Trigonal Ca2PdAu3Al2 from first principles

Ca2PdAu3Al2 was built from Ca2PdAu3In2 (P3m1) by replacing In by Al.

We optimised the atoms and lattice with plane-wave r2SCAN in our DFT code, keeping the symmetry. For comparison we relaxed it with PBEsol (our DFT code) and the hybrid HSEsol+SOC (our DFT code).

Computing times, on virtual CPUs of a shared AMD EPYC server
Method | k-points | One run
r2SCAN (our DFT code) | 10×10×4 | 93 s on 1 CPU
PBEsol (our DFT code) | 10×10×4 | 49 s on 1 CPU
LAK (VASP) | 10×10×4 | not given
HSE06 (our DFT code) | 8×8×3 | 74 s on 4 CPUs
HSEsol+SOC (our DFT code) | 8×8×3 | 2.8 min on 16 CPUs
One run is the wall time to compute the 8-atom cell from scratch, at fixed geometry with those k-points, plus any analysis of its bands, orbitals and charges, which differs between methods.

HSEsol+SOC tends to make a metal's bands too wide and its moments too large, so a GGA is often nearer to measurement. HSEsol is HSE06's screened hybrid on PBEsol in place of PBE. The density of states is a broadened average over interpolated bands, and can be 20% or more from the value at the Fermi level itself.

data_Ca2PdAu3Al2
_symmetry_space_group_name_H-M 'P3m1'
_symmetry_Int_Tables_number 156
_cell_length_a 4.424
_cell_length_b 4.424
_cell_length_c 9.701
_cell_angle_alpha 90
_cell_angle_beta 90
_cell_angle_gamma 120
loop_
_atom_site_label
_atom_site_fract_x
_atom_site_fract_y
_atom_site_fract_z
Ca1 0 0 0.0006
Ca2 0.3333 0.6667 0.4974
Pd1 0 0 0.3136
Al1 0.6667 0.3333 0.257
Al2 0.6667 0.3333 0.7488
Au1 0 0 0.675
Au2 0.3333 0.6667 0.1827
Au3 0.3333 0.6667 0.823

At 0 K, PBEsol finds no imaginary vibration at the zone centre.

Formation energy (eV/atom): r2SCAN gives −0.733, PBEsol gives −0.697
Volume per atom (Å³): r2SCAN gives 20.55, PBEsol gives 19.79, HSEsol+SOC gives 19.92
Bulk modulus (GPa): r2SCAN gives 60, PBEsol gives 71
Density of states at E_F (states/eV per atom): r2SCAN gives 0.45, PBEsol gives 0.49, HSEsol+SOC gives 0.42
Shear modulus (GPa): r2SCAN gives 29, PBEsol gives 32
Debye temperature from elasticity (K): r2SCAN gives 225, PBEsol gives 236

It has no band gap in r2SCAN. It has none in HSE06 or HSEsol+SOC either.